Crystal record: Ba3PbTa2O9 (P63/mmc)

This crystal was built from Ba3SrTa2O9 (P63/mmc) by replacing Sr by Pb.

We optimised the atoms and lattice with plane-wave r2SCAN in VASP, keeping the symmetry. We then ran the hybrid HSE06@PBE (GPAW) on the result. For comparison we relaxed it with PBEsol (VASP) and the machine-learned potential MACE-MPA-0.

Computing times, on virtual CPUs of a shared server
Method | k-points | One run
r2SCAN (VASP) | 4×4×2 | not given
r2SCAN (GPAW) | 4×4×2 | 61 min on 16 CPUs
PBEsol (VASP) | 4×4×2 | not given
HSE06@PBE (GPAW) | 2×2×1 | 2.5 min on 16 CPUs
MACE-MPA-0 | n/a | under 1 s on 1 CPU
One run is the wall time to compute the 30-atom cell from scratch, at fixed geometry with those k-points, plus any analysis of its bands, orbitals and charges, which differs between methods.

A machine-learned potential finds that this structure, once disturbed, distorts and gains at least 17 meV per atom. Spin-orbit coupling is left out of the properties listed below, though the crystal holds Pb.

The crystal is hexagonal, P63/mmc (No. 194), with a = 6.015 Å, c = 16.164 Å. Its sites are O 6h (0.0351, 0.5176, 1/4), 12k (0.1719, 0.3438, 0.1053); Pb 2a (0, 0, 0); Ba 2b (0, 0, 1/4), 4f (2/3, 1/3, 0.1253); Ta 4f (1/3, 2/3, 0.1583). Ta has 6 O at 1.89 to 2.15 Å; Pb has 6 O at 2.47 Å.

At 0 K, MACE-MPA-0 finds it unstable, with imaginary vibration at the zone centre (down to 135i cm⁻¹).

Property | r2SCAN | HSE06@PBE | PBEsol | MACE-MPA-0
Band gap (eV) | 3.37 | 4.17 | 2.91 | n/a
Formation energy (eV/atom) | −2.988 | n/a | −2.796 | −2.847
Volume per atom (Å³) | 16.88 | n/a | 16.59 | 17.35
Harmonic-mean hole mass (m_e) | 0.92 | n/a | 0.88 | n/a

In r2SCAN the gap is indirect; the valence edge is mainly O p and Pb s.